Relaxed structures: InGaO3

In InGaO3, a fraction x of the In atoms was replaced by Al. Every composition used one cell of 10 atoms with 2 of these sites, and the atoms and the lattice relaxed.

InGaO3 (Cmc21), relaxed in SCAN+rVV10 (VASP):
{"group": "Cmc2_1", "cell": {"a": 3.275, "b": 14.545, "c": 5.141}, "sites": [["Ga", "4a", 0, 0.4108, 0.948], ["In", "4a", 0, 0.1689, 0.9949], ["O", "4a", 0, 0.0592, 0.3006], ["O", "4a", 0, 0.2916, 0.7648], ["O", "4a", 0, 0.3913, 0.2961]]}

AlInGa2O6 (Cm), relaxed in r2SCAN+D3(BJ) (our DFT code):
{"group": "Cm", "cell": {"a": 14.284, "b": 3.115, "c": 4.916, "beta": 91.77}, "sites": [["Al", "2a", 0.3314, 0.5, 0.4991], ["Ga", "2a", 0.0896, 0.5, 0.4551], ["Ga", "2a", 0.4133, 0, 0.9489], ["In", "2a", 0.1813, 0, 0.007], ["O", "2a", 0.0566, 0, 0.2837], ["O", "2a", 0.1053, 0.5, 0.8167], ["O", "2a", 0.2174, 0.5, 0.3017], ["O", "2a", 0.2921, 0, 0.7329], ["O", "2a", 0.3779, 0, 0.3016], ["O", "2a", 0.435, 0.5, 0.7622]]}

AlInGa2O6 (Cm), relaxed in rVV10 (our DFT code):
{"group": "Cm", "cell": {"a": 14.528, "b": 3.171, "c": 5.0, "beta": 91.61}, "sites": [["Al", "2a", 0.3313, 0.5, 0.4976], ["Ga", "2a", 0.0897, 0.5, 0.4573], ["Ga", "2a", 0.4135, 0, 0.9497], ["In", "2a", 0.1815, 0, 0.0054], ["O", "2a", 0.0569, 0, 0.2852], ["O", "2a", 0.104, 0.5, 0.8195], ["O", "2a", 0.2183, 0.5, 0.3004], ["O", "2a", 0.292, 0, 0.7299], ["O", "2a", 0.3784, 0, 0.3031], ["O", "2a", 0.4345, 0.5, 0.7608]]}

AlInGa2O6 (Cm), relaxed in SCAN+rVV10 (VASP):
{"group": "Cm", "cell": {"a": 14.163, "b": 3.12, "c": 4.913, "beta": 91.45}, "sites": [["Al", "2a", 0.3318, 0.5, 0.4981], ["Ga", "2a", 0.0882, 0.5, 0.4583], ["Ga", "2a", 0.4169, 0, 0.9472], ["In", "2a", 0.1813, 0, 0.0086], ["O", "2a", 0.0553, 0, 0.2844], ["O", "2a", 0.1028, 0.5, 0.8216], ["O", "2a", 0.217, 0.5, 0.3032], ["O", "2a", 0.2924, 0, 0.7317], ["O", "2a", 0.3783, 0, 0.2993], ["O", "2a", 0.4361, 0.5, 0.7564]]}

AlInGa2O6 (Cm), relaxed in HSE06+D3(BJ) (our DFT code):
{"group": "Cm", "cell": {"a": 14.219, "b": 3.104, "c": 4.895, "beta": 91.83}, "sites": [["Al", "2a", 0.3314, 0.5, 0.4993], ["Ga", "2a", 0.0896, 0.5, 0.4548], ["Ga", "2a", 0.4131, 0, 0.9488], ["In", "2a", 0.1813, 0, 0.0072], ["O", "2a", 0.0566, 0, 0.2834], ["O", "2a", 0.1057, 0.5, 0.8167], ["O", "2a", 0.2174, 0.5, 0.301], ["O", "2a", 0.2919, 0, 0.7334], ["O", "2a", 0.3779, 0, 0.302], ["O", "2a", 0.4351, 0.5, 0.7623]]}

AlGaO3 (Cmc21), relaxed in r2SCAN+D3(BJ) (our DFT code):
{"group": "Cmc2_1", "cell": {"a": 2.975, "b": 13.866, "c": 4.751}, "sites": [["Al", "4a", 0, 0.1755, 0.0062], ["Ga", "4a", 0, 0.4091, 0.9585], ["O", "4a", 0, 0.0625, 0.2568], ["O", "4a", 0, 0.2814, 0.7591], ["O", "4a", 0, 0.3804, 0.3238]]}

AlGaO3 (Cmc21), relaxed in rVV10 (our DFT code):
{"group": "Cmc2_1", "cell": {"a": 3.026, "b": 14.148, "c": 4.827}, "sites": [["Al", "4a", 0, 0.1762, 0.0047], ["Ga", "4a", 0, 0.4087, 0.96], ["O", "4a", 0, 0.0634, 0.2571], ["O", "4a", 0, 0.2808, 0.7569], ["O", "4a", 0, 0.3799, 0.3257]]}

AlGaO3 (Cmc21), relaxed in SCAN+rVV10 (VASP):
{"group": "Cmc2_1", "cell": {"a": 2.976, "b": 13.734, "c": 4.749}, "sites": [["Al", "4a", 0, 0.1756, 0.4925], ["Ga", "4a", 0, 0.4128, 0.5408], ["O", "4a", 0, 0.0607, 0.2471], ["O", "4a", 0, 0.2822, 0.7396], ["O", "4a", 0, 0.3812, 0.1757]]}

AlGaO3 (Cmc21), relaxed in HSE06+D3(BJ) (our DFT code):
{"group": "Cmc2_1", "cell": {"a": 2.965, "b": 13.789, "c": 4.734}, "sites": [["Al", "4a", 0, 0.1753, 0.4935], ["Ga", "4a", 0, 0.4089, 0.5418], ["O", "4a", 0, 0.0624, 0.2432], ["O", "4a", 0, 0.2813, 0.7411], ["O", "4a", 0, 0.3806, 0.176]]}
